Relaxed structures: YGa3

In YGa3, one Y atom in 8 was replaced by Ca or La. All runs used one cell of 32 atoms, in which the atoms and the lattice relaxed.

Ca substituting for Y in YGa3 (Pm-3m), 1 in 8, relaxed in r2SCAN (VASP):
{"group": "Pm-3m", "cell": {"a": 8.499}, "sites": [["Ca", "1a", 0, 0, 0], ["Ga", "12i", 0, 0.2494, 0.2494], ["Ga", "12j", 0.2498, 0.2498, 0.5], ["Y", "1b", 0.5, 0.5, 0.5], ["Y", "3c", 0, 0.5, 0.5], ["Y", "3d", 0, 0, 0.5]]}

Ca substituting for Y in YGa3 (Pm-3m), 1 in 8, relaxed in PBEsol (GPAW):
{"group": "Pm-3m", "cell": {"a": 8.428}, "sites": [["Ca", "1a", 0, 0, 0], ["Ga", "12i", 0, 0.2496, 0.2496], ["Ga", "12j", 0.2498, 0.2498, 0.5], ["Y", "1b", 0.5, 0.5, 0.5], ["Y", "3c", 0, 0.5, 0.5], ["Y", "3d", 0, 0, 0.5]]}

La substituting for Y in YGa3 (Pm-3m), 1 in 8, relaxed in r2SCAN (VASP):
{"group": "Pm-3m", "cell": {"a": 8.546}, "sites": [["Ga", "12i", 0, 0.2544, 0.2544], ["Ga", "12j", 0.2506, 0.2506, 0.5], ["La", "1a", 0, 0, 0], ["Y", "1b", 0.5, 0.5, 0.5], ["Y", "3c", 0, 0.5, 0.5], ["Y", "3d", 0, 0, 0.5]]}

La substituting for Y in YGa3 (Pm-3m), 1 in 8, relaxed in PBEsol (GPAW):
{"group": "Pm-3m", "cell": {"a": 8.469}, "sites": [["Ga", "12i", 0, 0.2538, 0.2538], ["Ga", "12j", 0.2505, 0.2505, 0.5], ["La", "1a", 0, 0, 0], ["Y", "1b", 0.5, 0.5, 0.5], ["Y", "3c", 0, 0.5, 0.5], ["Y", "3d", 0, 0, 0.5]]}
